Relaxed structures: Mn4CoNi3

In Mn4CoNi3, every Mn atom was replaced by Ti or Fe. Each began in the structure of Mn4CoNi3, and the atoms and the lattice relaxed within its symmetry.

Mn4CoNi3 (Fmm2), spin-polarized, relaxed in PBEsol:
{"group": "Fmm2", "cell": {"a": 4.95, "b": 7.933, "c": 8.702}, "sites": [["Co", "4a", 0, 0, 0.9586], ["Mn", "8b", 0.25, 0.25, 0.0414], ["Mn", "8d", 0.2492, 0, 0.2078], ["Ni", "4a", 0, 0, 0.4563], ["Ni", "8c", 0, 0.2486, 0.7933]]}

Ti4CoNi3 (Cm), relaxed in r2SCAN (doubtful: the cells may differ in a second way, such as a distortion that only some of them made, so their differences needn't come from the stated change):
{"group": "Cm", "cell": {"a": 5.709, "b": 8.069, "c": 5.016, "beta": 112.63}, "sites": [["Co", "2a", 0.0662, 0.5, 0.3212], ["Ni", "2a", 0.0691, 0, 0.3295], ["Ni", "4b", 0.1824, 0.2488, 0.6733], ["Ti", "2a", 0.4597, 0.5, 0.7767], ["Ti", "2a", 0.4671, 0, 0.793], ["Ti", "4b", 0.2866, 0.2494, 0.2165]]}

Ti4CoNi3 (Fmm2), held on the lattice of Mn4CoNi3, relaxed in PBEsol:
{"group": "Fmm2", "cell": {"a": 4.948, "b": 7.93, "c": 8.705}, "sites": [["Co", "4a", 0, 0, 0.9709], ["Ni", "4a", 0, 0, 0.4636], ["Ni", "8c", 0, 0.2496, 0.2836], ["Ti", "8b", 0.25, 0.25, 0.022], ["Ti", "8d", 0.2487, 0, 0.7272]]}
